Relaxed structures: CaO2

In CaO2, every Ca atom was replaced by Mg, Sr or Ba. Each began in the structure of CaO2, and the atoms and the lattice relaxed within its symmetry.

CaO2 (Immm), relaxed in HSE06 (VASP):
{"group": "Immm", "cell": {"a": 3.979, "b": 4.218, "c": 4.591}, "sites": [["Ca", "2a", 0, 0, 0], ["O", "4h", 0, 0.1749, 0.5]]}

CaO2 (Immm), relaxed in MS2 (GPAW):
{"group": "Immm", "cell": {"a": 4.028, "b": 4.187, "c": 4.562}, "sites": [["Ca", "2a", 0, 0, 0], ["O", "4h", 0, 0.1808, 0.5]]}

MgO2 (Immm), unstable to distortion according to a learned potential, relaxed in HSE06 (VASP):
{"group": "Immm", "cell": {"a": 3.441, "b": 3.864, "c": 4.269}, "sites": [["Mg", "2a", 0, 0, 0], ["O", "4h", 0, 0.1897, 0.5]]}

MgO2 (Immm), unstable to distortion according to a learned potential, relaxed in PBEsol (VASP):
{"group": "Immm", "cell": {"a": 3.489, "b": 3.846, "c": 4.237}, "sites": [["Mg", "2a", 0, 0, 0], ["O", "4h", 0, 0.1935, 0.5]]}

MgO2 (Immm), unstable to distortion according to a learned potential, relaxed in r2SCAN (VASP):
{"group": "Immm", "cell": {"a": 3.481, "b": 3.861, "c": 4.207}, "sites": [["Mg", "2a", 0, 0, 0], ["O", "4h", 0, 0.1937, 0.5]]}

MgO2 (Immm), unstable to distortion according to a learned potential, relaxed in MS2 (GPAW):
{"group": "Immm", "cell": {"a": 3.522, "b": 3.867, "c": 4.199}, "sites": [["Mg", "2a", 0, 0, 0], ["O", "4h", 0, 0.1951, 0.5]]}

SrO2 (Immm), relaxed in MS2 (GPAW):
{"group": "Immm", "cell": {"a": 4.257, "b": 4.417, "c": 4.886}, "sites": [["O", "4h", 0, 0.1719, 0.5], ["Sr", "2a", 0, 0, 0]]}

BaO2 (Immm), unstable to distortion according to a learned potential, relaxed in MS2 (GPAW):
{"group": "Immm", "cell": {"a": 4.513, "b": 4.685, "c": 5.254}, "sites": [["Ba", "2a", 0, 0, 0], ["O", "4h", 0, 0.1618, 0.5]]}

SrO2 (Immm), held on the lattice of CaO2, relaxed in HSE06 (VASP):
{"group": "Immm", "cell": {"a": 3.98, "b": 4.219, "c": 4.592}, "sites": [["O", "4h", 0, 0.1723, 0.5], ["Sr", "2a", 0, 0, 0]]}

SrO2 (Immm), held on the lattice of CaO2, relaxed in PBEsol (VASP):
{"group": "Immm", "cell": {"a": 3.989, "b": 4.149, "c": 4.554}, "sites": [["O", "4h", 0, 0.177, 0.5], ["Sr", "2a", 0, 0, 0]]}

SrO2 (Immm), held on the lattice of CaO2, relaxed in r2SCAN (VASP):
{"group": "Immm", "cell": {"a": 4.008, "b": 4.186, "c": 4.581}, "sites": [["O", "4h", 0, 0.1767, 0.5], ["Sr", "2a", 0, 0, 0]]}

SrO2 (Immm), held on the lattice of CaO2, relaxed in MS2 (GPAW):
{"group": "Immm", "cell": {"a": 4.028, "b": 4.187, "c": 4.562}, "sites": [["O", "4h", 0, 0.178, 0.5], ["Sr", "2a", 0, 0, 0]]}
